Computed properties of CaTlSeCl (R3m)

CaTlSeCl was built from CaTlSeBr (R3m) by replacing Br by Cl.

We optimised the atoms and lattice with plane-wave r2SCAN+rVV10 in our DFT code, keeping the symmetry. We then ran the hybrid HSE06 (our DFT code) on the result. For comparison we relaxed it with rVV10 (Quantum ESPRESSO).

Computing times, on virtual CPUs of a shared AMD EPYC server
Method | k-points | One run
r2SCAN+rVV10 (our DFT code) | 8×8×8 | 48 s on 1 CPU
r2SCAN+rVV10 (VASP) | 8×8×8 | not given
rVV10 (Quantum ESPRESSO) | 8×8×8 | not given
r2SCAN (our DFT code) | 8×8×8 | 21 s on 1 CPU
HISS (our DFT code) | 5×5×5 | 27 s on 2 CPUs
HSE06 (our DFT code) | 5×5×5 | 25 s on 2 CPUs
RPA@r2SCAN (VASP) | n/a | not given
HSE06+BSE (VASP) | 8×8×8 | not given
One run is the wall time to compute the 4-atom cell from scratch, at fixed geometry with those k-points, plus any analysis of its bands, orbitals and charges, which differs between methods. The time of a method with +BSE in its name includes its semilocal bands and screening, but not the run whose gap it borrows. The RPA's time for a cell covers about twenty starts of its program, on the primitive cell and several k-meshes, which count as one run.

Spin-orbit coupling is left out of the properties listed below, though the crystal holds Tl.

The crystal is trigonal, R3m (No. 160, hexagonal axes), with a = 4.151 Å, c = 23.520 Å. Its sites are Ca 3a (0, 0, 0.1874); Se 3a (0, 0, 0.5899); Cl 3a (0, 0, 0.7916); Tl 3a (0, 0, 0.0039). Ca has 3 Cl at 2.81 and 3 Se at 2.90 Å; Tl has 3 Se at 3.06 Å.

Property | Method and value
Band gap (eV) | r2SCAN+rVV10 gives 2.72, HSE06 gives 3.12, rVV10 gives 2.28
Formation energy (eV/atom) | r2SCAN+rVV10 gives −1.778, rVV10 gives −1.630
Volume per atom (Å³) | r2SCAN+rVV10 gives 29.25, rVV10 gives 29.75
Harmonic-mean electron mass (m_e) | r2SCAN+rVV10 gives 1.132, rVV10 gives 1.204
Harmonic-mean hole mass (m_e) | r2SCAN+rVV10 gives 0.70, rVV10 gives 0.64
Highest TO phonon at Γ (cm⁻¹) | r2SCAN+rVV10 gives 227, rVV10 gives 213

In r2SCAN+rVV10 the gap is indirect. AK13 in the program VASP disagrees on the harmonic-mean electron mass, giving 2.019 m_e. Excitons were added by the Bethe-Salpeter equation (HSE06+BSE, in VASP), on r2SCAN bands moved rigidly to the gap of HSE06. The equation's k-mesh and limited bands can put its refractive index 5% off, or 10% near the absorption edge. HSE06's gap is often 1 to 3 eV too narrow in a wide-gap crystal, and about 1 eV in a thin film, which puts the excitons too low by as much, and an index up to 15% too high. In HSE06+BSE, the mean refractive index at 589 nm is 2.56. The cohesive energies that follow leave out zero-point motion and spin-orbit coupling. Auxiliary-field quantum Monte Carlo (AFQMC, in our DFT code with VASP) gives a cohesive energy of 3.78 ± 0.10 eV/atom at the r2SCAN+rVV10 geometry, while PBEsol gives 3.81, r2SCAN gives 3.77, Hartree-Fock gives 2.57 and the RPA on Hartree-Fock's orbitals gives 3.55.

At 0 K, r2SCAN+rVV10 finds no imaginary vibration at the zone centre. The RPA's numerical error is about 5 meV per atom in a crystal with a clear gap and 15 in one without, or at times three times that, so it doesn't resolve smaller differences. In RPA@r2SCAN (VASP), at the r2SCAN+rVV10 geometry, this crystal's formation energy from the elements is −1.733 eV/atom.